Relaxed structures: CaCrO4

In CaCrO4, every Ca atom was replaced by Mg, Sr or Cd. Each began in the structure of CaCrO4, and the atoms and the lattice relaxed within its symmetry.

CaCrO4 (I41/amd), relaxed in RPBE (SIESTA):
{"group": "I4_1/amd", "origin": 2, "cell": {"a": 7.478, "c": 6.402}, "sites": [["Ca", "4b", 0, 0.25, 0.375], ["Cr", "4a", 0, 0.25, 0.875], ["O", "16h", 0, 0.0732, 0.7165]]}

MgCrO4 (I41/amd), relaxed in RPBE (SIESTA):
{"group": "I4_1/amd", "origin": 2, "cell": {"a": 6.845, "c": 6.258}, "sites": [["Cr", "4a", 0, 0.25, 0.875], ["Mg", "4b", 0, 0.25, 0.375], ["O", "16h", 0, 0.0563, 0.7135]]}

SrCrO4 (I41/amd), relaxed in RPBE (SIESTA):
{"group": "I4_1/amd", "origin": 2, "cell": {"a": 7.804, "c": 6.67}, "sites": [["Cr", "4a", 0, 0.25, 0.875], ["O", "16h", 0, 0.0798, 0.7234], ["Sr", "4b", 0, 0.25, 0.375]]}

CdCrO4 (I41/amd), relaxed in RPBE (SIESTA):
{"group": "I4_1/amd", "origin": 2, "cell": {"a": 7.22, "c": 6.56}, "sites": [["Cd", "4b", 0, 0.25, 0.375], ["Cr", "4a", 0, 0.25, 0.875], ["O", "16h", 0, 0.0651, 0.722]]}

SrCrO4 (I41/amd), held on the lattice of CaCrO4, relaxed in PBEsol (VASP):
{"group": "I4_1/amd", "origin": 2, "cell": {"a": 7.226, "c": 6.222}, "sites": [["Cr", "4a", 0, 0.25, 0.875], ["O", "16h", 0, 0.07, 0.7172], ["Sr", "4b", 0, 0.25, 0.375]]}

SrCrO4 (I41/amd), held on the lattice of CaCrO4, relaxed in RPBE (SIESTA):
{"group": "I4_1/amd", "origin": 2, "cell": {"a": 7.481, "c": 6.4}, "sites": [["Cr", "4a", 0, 0.25, 0.875], ["O", "16h", 0, 0.0733, 0.7199], ["Sr", "4b", 0, 0.25, 0.375]]}
